Relaxed structures: BaAl2B2O7

Biaxial strain was applied to BaAl2B2O7 in the (0001) plane. Positive strain is tensile. Indices refer to the conventional cell of the ordered crystal (R32). The atoms and the rest of the lattice relaxed, so that the only stress is the imposed one.

BaAl2B2O7 (R32), relaxed in r2SCAN (GPAW):
{"group": "R32", "cell": {"a": 5.031, "c": 24.631}, "sites": [["Al", "6c", 0, 0, 0.4315], ["B", "6c", 0, 0, 0.2632], ["Ba", "3a", 0, 0, 0], ["O", "3b", 0, 0, 0.5], ["O", "18f", 0.0274, 0.5755, 0.9327]]}

BaAl2B2O7 (R32), -3% biaxial strain in the (0001) plane, relaxed in PBEsol (VASP):
{"group": "R32", "cell": {"a": 4.866, "c": 25.401}, "sites": [["Al", "6c", 0, 0, 0.4337], ["B", "6c", 0, 0, 0.2612], ["Ba", "3a", 0, 0, 0], ["O", "3b", 0, 0, 0.5], ["O", "18f", 0.0269, 0.6064, 0.9305]]}

BaAl2B2O7 (R32), -1.5% biaxial strain in the (0001) plane, relaxed in PBEsol (VASP):
{"group": "R32", "cell": {"a": 4.941, "c": 24.951}, "sites": [["Al", "6c", 0, 0, 0.4325], ["B", "6c", 0, 0, 0.2625], ["Ba", "3a", 0, 0, 0], ["O", "3b", 0, 0, 0.5], ["O", "18f", 0.027, 0.5945, 0.9319]]}

BaAl2B2O7 (R32), +1.5% biaxial strain in the (0001) plane, relaxed in PBEsol (VASP):
{"group": "R32", "cell": {"a": 5.092, "c": 24.101}, "sites": [["Al", "6c", 0, 0, 0.43], ["B", "6c", 0, 0, 0.2647], ["Ba", "3a", 0, 0, 0], ["O", "3b", 0, 0, 0.5], ["O", "18f", 0.0277, 0.5701, 0.9342]]}

BaAl2B2O7 (R32), +3% biaxial strain in the (0001) plane, relaxed in PBEsol (VASP):
{"group": "R32", "cell": {"a": 5.167, "c": 23.749}, "sites": [["Al", "6c", 0, 0, 0.429], ["B", "6c", 0, 0, 0.2654], ["Ba", "3a", 0, 0, 0], ["O", "3b", 0, 0, 0.5], ["O", "18f", 0.0284, 0.5577, 0.9349]]}

BaAl2B2O7 (R32), +3% biaxial strain in the (0001) plane, relaxed in r2SCAN (GPAW):
{"group": "R32", "cell": {"a": 5.183, "c": 23.86}, "sites": [["Al", "6c", 0, 0, 0.4293], ["B", "6c", 0, 0, 0.265], ["Ba", "3a", 0, 0, 0], ["O", "3b", 0, 0, 0.5], ["O", "18f", 0.0286, 0.5453, 0.9346]]}

BaAl2B2O7 (R32), +3% biaxial strain in the (0001) plane, other dimensions held, relaxed in PBEsol (VASP):
{"group": "R32", "cell": {"a": 5.167, "c": 24.505}, "sites": [["Al", "6c", 0, 0, 0.4306], ["B", "6c", 0, 0, 0.264], ["Ba", "3a", 0, 0, 0], ["O", "3b", 0, 0, 0.5], ["O", "18f", 0.0281, 0.5605, 0.9335]]}
